Relaxed structures: Hg3Zn5S7Se

In Hg3Zn5S7Se, every Zn atom was replaced by Mg or Cd. Each began in the structure of Hg3Zn5S7Se, and the atoms and the lattice relaxed within its symmetry.

Hg3Zn5S7Se (P3m1), relaxed in PBEsol (VASP):
{"group": "P3m1", "cell": {"a": 3.934, "c": 26.085}, "sites": [["Hg", "1a", 0, 0, 0.866], ["Hg", "1b", "1/3", "2/3", 0.2649], ["Hg", "1c", "2/3", "1/3", 0.1277], ["S", "1a", 0, 0, 0.4774], ["S", "1b", "1/3", "2/3", 0.0867], ["S", "1b", "1/3", "2/3", 0.3612], ["S", "1b", "1/3", "2/3", 0.5933], ["S", "1b", "1/3", "2/3", 0.8249], ["S", "1c", "2/3", "1/3", 0.2235], ["S", "1c", "2/3", "1/3", 0.7098], ["Se", "1a", 0, 0, 0.966], ["Zn", "1a", 0, 0, 0.3883], ["Zn", "1b", "1/3", "2/3", 0.5045], ["Zn", "1b", "1/3", "2/3", 0.7366], ["Zn", "1b", "1/3", "2/3", 0.9986], ["Zn", "1c", "2/3", "1/3", 0.6207]]}

Hg3Zn5S7Se (P3m1), relaxed in LDA (SIESTA):
{"group": "P3m1", "cell": {"a": 3.907, "c": 25.961}, "sites": [["Hg", "1a", 0, 0, 0.8652], ["Hg", "1b", "1/3", "2/3", 0.2653], ["Hg", "1c", "2/3", "1/3", 0.128], ["S", "1a", 0, 0, 0.4775], ["S", "1b", "1/3", "2/3", 0.0873], ["S", "1b", "1/3", "2/3", 0.3613], ["S", "1b", "1/3", "2/3", 0.5933], ["S", "1b", "1/3", "2/3", 0.8247], ["S", "1c", "2/3", "1/3", 0.2238], ["S", "1c", "2/3", "1/3", 0.7095], ["Se", "1a", 0, 0, 0.9654], ["Zn", "1a", 0, 0, 0.3885], ["Zn", "1b", "1/3", "2/3", 0.5044], ["Zn", "1b", "1/3", "2/3", 0.7361], ["Zn", "1b", "1/3", "2/3", 0.9993], ["Zn", "1c", "2/3", "1/3", 0.6205]]}

Hg3Mg5S7Se (P3m1), relaxed in PBEsol (VASP):
{"group": "P3m1", "cell": {"a": 4.104, "c": 26.382}, "sites": [["Hg", "1a", 0, 0, 0.867], ["Hg", "1b", "1/3", "2/3", 0.2579], ["Hg", "1c", "2/3", "1/3", 0.1271], ["Mg", "1a", 0, 0, 0.381], ["Mg", "1b", "1/3", "2/3", 0.0006], ["Mg", "1b", "1/3", "2/3", 0.5006], ["Mg", "1b", "1/3", "2/3", 0.7404], ["Mg", "1c", "2/3", "1/3", 0.6215], ["S", "1a", 0, 0, 0.4737], ["S", "1b", "1/3", "2/3", 0.0936], ["S", "1b", "1/3", "2/3", 0.3547], ["S", "1b", "1/3", "2/3", 0.5936], ["S", "1b", "1/3", "2/3", 0.8333], ["S", "1c", "2/3", "1/3", 0.2237], ["S", "1c", "2/3", "1/3", 0.714], ["Se", "1a", 0, 0, 0.9674]]}

Hg3Mg5S7Se (P3m1), relaxed in LDA (SIESTA):
{"group": "P3m1", "cell": {"a": 4.094, "c": 26.122}, "sites": [["Hg", "1a", 0, 0, 0.8669], ["Hg", "1b", "1/3", "2/3", 0.257], ["Hg", "1c", "2/3", "1/3", 0.1264], ["Mg", "1a", 0, 0, 0.3796], ["Mg", "1b", "1/3", "2/3", 0.0013], ["Mg", "1b", "1/3", "2/3", 0.4998], ["Mg", "1b", "1/3", "2/3", 0.7412], ["Mg", "1c", "2/3", "1/3", 0.6215], ["S", "1a", 0, 0, 0.4731], ["S", "1b", "1/3", "2/3", 0.0946], ["S", "1b", "1/3", "2/3", 0.3541], ["S", "1b", "1/3", "2/3", 0.5937], ["S", "1b", "1/3", "2/3", 0.8346], ["S", "1c", "2/3", "1/3", 0.2234], ["S", "1c", "2/3", "1/3", 0.7149], ["Se", "1a", 0, 0, 0.9679]]}

Hg3Cd5S7Se (P3m1), relaxed in PBEsol (VASP):
{"group": "P3m1", "cell": {"a": 4.165, "c": 27.144}, "sites": [["Cd", "1a", 0, 0, 0.3767], ["Cd", "1b", "1/3", "2/3", 0.0039], ["Cd", "1b", "1/3", "2/3", 0.4996], ["Cd", "1b", "1/3", "2/3", 0.7455], ["Cd", "1c", "2/3", "1/3", 0.6227], ["Hg", "1a", 0, 0, 0.8697], ["Hg", "1b", "1/3", "2/3", 0.253], ["Hg", "1c", "2/3", "1/3", 0.1279], ["S", "1a", 0, 0, 0.4701], ["S", "1b", "1/3", "2/3", 0.0968], ["S", "1b", "1/3", "2/3", 0.3471], ["S", "1b", "1/3", "2/3", 0.5929], ["S", "1b", "1/3", "2/3", 0.8387], ["S", "1c", "2/3", "1/3", 0.2219], ["S", "1c", "2/3", "1/3", 0.716], ["Se", "1a", 0, 0, 0.9675]]}

Hg3Cd5S7Se (P3m1), relaxed in LDA (SIESTA):
{"group": "P3m1", "cell": {"a": 4.13, "c": 26.835}, "sites": [["Cd", "1a", 0, 0, 0.3769], ["Cd", "1b", "1/3", "2/3", 0.0044], ["Cd", "1b", "1/3", "2/3", 0.4995], ["Cd", "1b", "1/3", "2/3", 0.7451], ["Cd", "1c", "2/3", "1/3", 0.6225], ["Hg", "1a", 0, 0, 0.8689], ["Hg", "1b", "1/3", "2/3", 0.2533], ["Hg", "1c", "2/3", "1/3", 0.1276], ["S", "1a", 0, 0, 0.4703], ["S", "1b", "1/3", "2/3", 0.0972], ["S", "1b", "1/3", "2/3", 0.3477], ["S", "1b", "1/3", "2/3", 0.593], ["S", "1b", "1/3", "2/3", 0.8384], ["S", "1c", "2/3", "1/3", 0.2221], ["S", "1c", "2/3", "1/3", 0.7159], ["Se", "1a", 0, 0, 0.9672]]}

Hg3Cd5S7Se (P3m1), held on the lattice of Hg3Zn5S7Se, relaxed in r2SCAN (VASP):
{"group": "P3m1", "cell": {"a": 3.956, "c": 26.296}, "sites": [["Cd", "1a", 0, 0, 0.3775], ["Cd", "1b", "1/3", "2/3", 0.0048], ["Cd", "1b", "1/3", "2/3", 0.5003], ["Cd", "1b", "1/3", "2/3", 0.7456], ["Cd", "1c", "2/3", "1/3", 0.6231], ["Hg", "1a", 0, 0, 0.8703], ["Hg", "1b", "1/3", "2/3", 0.2544], ["Hg", "1c", "2/3", "1/3", 0.1291], ["S", "1a", 0, 0, 0.4695], ["S", "1b", "1/3", "2/3", 0.0962], ["S", "1b", "1/3", "2/3", 0.3469], ["S", "1b", "1/3", "2/3", 0.5922], ["S", "1b", "1/3", "2/3", 0.8374], ["S", "1c", "2/3", "1/3", 0.2215], ["S", "1c", "2/3", "1/3", 0.715], ["Se", "1a", 0, 0, 0.9661]]}

Hg3Cd5S7Se (P3m1), held on the lattice of Hg3Zn5S7Se, relaxed in PBEsol (VASP):
{"group": "P3m1", "cell": {"a": 3.934, "c": 26.084}, "sites": [["Cd", "1a", 0, 0, 0.3776], ["Cd", "1b", "1/3", "2/3", 0.0048], ["Cd", "1b", "1/3", "2/3", 0.5002], ["Cd", "1b", "1/3", "2/3", 0.7453], ["Cd", "1c", "2/3", "1/3", 0.6229], ["Hg", "1a", 0, 0, 0.8699], ["Hg", "1b", "1/3", "2/3", 0.2545], ["Hg", "1c", "2/3", "1/3", 0.129], ["S", "1a", 0, 0, 0.4698], ["S", "1b", "1/3", "2/3", 0.0963], ["S", "1b", "1/3", "2/3", 0.3472], ["S", "1b", "1/3", "2/3", 0.5923], ["S", "1b", "1/3", "2/3", 0.8373], ["S", "1c", "2/3", "1/3", 0.2217], ["S", "1c", "2/3", "1/3", 0.7151], ["Se", "1a", 0, 0, 0.9661]]}

Hg3Cd5S7Se (P3m1), held on the lattice of Hg3Zn5S7Se, relaxed in LDA (SIESTA):
{"group": "P3m1", "cell": {"a": 3.907, "c": 25.961}, "sites": [["Cd", "1a", 0, 0, 0.3782], ["Cd", "1b", "1/3", "2/3", 0.0053], ["Cd", "1b", "1/3", "2/3", 0.5003], ["Cd", "1b", "1/3", "2/3", 0.7447], ["Cd", "1c", "2/3", "1/3", 0.6227], ["Hg", "1a", 0, 0, 0.869], ["Hg", "1b", "1/3", "2/3", 0.2554], ["Hg", "1c", "2/3", "1/3", 0.1291], ["S", "1a", 0, 0, 0.4701], ["S", "1b", "1/3", "2/3", 0.0963], ["S", "1b", "1/3", "2/3", 0.3481], ["S", "1b", "1/3", "2/3", 0.5922], ["S", "1b", "1/3", "2/3", 0.8365], ["S", "1c", "2/3", "1/3", 0.2219], ["S", "1c", "2/3", "1/3", 0.7145], ["Se", "1a", 0, 0, 0.9656]]}
